Relaxed structures: PdNiGe2

In PdNiGe2 at 6 GPa, every Ge atom was replaced by Si or Sn. Each began in the structure of PdNiGe2, and the atoms and the lattice relaxed at 6 GPa within its symmetry.

PdNiGe2 (P21/m), at 6 GPa, relaxed in vdW-DF2 (VASP):
{"group": "P2_1/m", "cell": {"a": 5.733, "b": 3.598, "c": 6.237, "beta": 90.17}, "sites": [["Ge", "2e", 0.2179, 0.75, 0.5796], ["Ge", "2e", 0.3249, 0.25, 0.0863], ["Ni", "2e", 0.4951, 0.25, 0.6968], ["Pd", "2e", 0, 0.25, 0.802]]}

PdNiGe2 (P21/m), at 6 GPa, relaxed in optB88-vdW (CP2K):
{"group": "P2_1/m", "cell": {"a": 5.606, "b": 3.533, "c": 6.047, "beta": 90.17}, "sites": [["Ge", "2e", 0.2119, 0.75, 0.5816], ["Ge", "2e", 0.327, 0.25, 0.0891], ["Ni", "2e", 0.493, 0.25, 0.6913], ["Pd", "2e", 0.002, 0.75, 0.1941]]}

PdNiSi2 (P21/m), at 6 GPa, relaxed in r2SCAN (our DFT code):
{"group": "P2_1/m", "cell": {"a": 5.316, "b": 3.36, "c": 5.805, "beta": 90.48}, "sites": [["Ni", "2e", 0.4917, 0.25, 0.6885], ["Pd", "2e", 0.0045, 0.75, 0.1946], ["Si", "2e", 0.202, 0.75, 0.5772], ["Si", "2e", 0.3424, 0.25, 0.0792]]}

PdNiSi2 (P21/m), at 6 GPa, relaxed in PBEsol (our DFT code):
{"group": "P2_1/m", "cell": {"a": 5.298, "b": 3.357, "c": 5.763, "beta": 90.49}, "sites": [["Ni", "2e", 0.4905, 0.25, 0.6869], ["Pd", "2e", 0.0062, 0.75, 0.193], ["Si", "2e", 0.2009, 0.75, 0.5787], ["Si", "2e", 0.3414, 0.25, 0.0816]]}

PdNiSi2 (P21/m), at 6 GPa, relaxed in vdW-DF2 (VASP):
{"group": "P2_1/m", "cell": {"a": 5.497, "b": 3.446, "c": 6.028, "beta": 90.34}, "sites": [["Ni", "2e", 0.4942, 0.25, 0.6936], ["Pd", "2e", 0.0015, 0.75, 0.1986], ["Si", "2e", 0.2097, 0.75, 0.5759], ["Si", "2e", 0.3395, 0.25, 0.0765]]}

PdNiSi2 (P21/m), at 6 GPa, relaxed in HSE06 (our DFT code):
{"group": "P2_1/m", "cell": {"a": 5.366, "b": 3.311, "c": 5.785, "beta": 90.54}, "sites": [["Ni", "2e", 0.492, 0.25, 0.6868], ["Pd", "2e", 0.0039, 0.75, 0.1946], ["Si", "2e", 0.2023, 0.75, 0.5757], ["Si", "2e", 0.3399, 0.25, 0.0798]]}

PdNiSi2 (P21/m), at 6 GPa, relaxed in optB88-vdW (CP2K):
{"group": "P2_1/m", "cell": {"a": 5.39, "b": 3.396, "c": 5.858, "beta": 90.38}, "sites": [["Ni", "2e", 0.4923, 0.25, 0.6893], ["Pd", "2e", 0.0038, 0.75, 0.1955], ["Si", "2e", 0.2056, 0.75, 0.5785], ["Si", "2e", 0.3397, 0.25, 0.0807]]}

PdNiSn2 (P21/m), at 6 GPa, relaxed in r2SCAN (our DFT code):
{"group": "P2_1/m", "cell": {"a": 5.881, "b": 3.82, "c": 6.143, "beta": 90.13}, "sites": [["Ni", "2e", 0.4861, 0.75, 0.309], ["Pd", "2e", 0.0077, 0.25, 0.8104], ["Sn", "2e", 0.2089, 0.25, 0.4084], ["Sn", "2e", 0.3225, 0.75, 0.8998]]}

PdNiSn2 (P21/m), at 6 GPa, relaxed in PBEsol (our DFT code):
{"group": "P2_1/m", "cell": {"a": 5.88, "b": 3.882, "c": 5.898, "beta": 90.14}, "sites": [["Ni", "2e", 0.482, 0.75, 0.3183], ["Pd", "2e", 0.0126, 0.25, 0.817], ["Sn", "2e", 0.2025, 0.25, 0.3985], ["Sn", "2e", 0.3272, 0.75, 0.8895]]}

PdNiSn2 (P21/m), at 6 GPa, relaxed in HSE06 (our DFT code):
{"group": "P2_1/m", "cell": {"a": 5.963, "b": 3.8, "c": 6.024, "beta": 90.04}, "sites": [["Ni", "2e", 0.4852, 0.25, 0.6854], ["Pd", "2e", 0.0095, 0.75, 0.1868], ["Sn", "2e", 0.2072, 0.75, 0.5946], ["Sn", "2e", 0.3236, 0.25, 0.1033]]}

PdNiSn2 (P21/m), at 6 GPa, relaxed in optB88-vdW (CP2K):
{"group": "P2_1/m", "cell": {"a": 6.023, "b": 3.872, "c": 6.283, "beta": 90.21}, "sites": [["Ni", "2e", 0.488, 0.75, 0.3063], ["Pd", "2e", 0.0057, 0.25, 0.809], ["Sn", "2e", 0.2129, 0.25, 0.4094], ["Sn", "2e", 0.3183, 0.75, 0.9001]]}
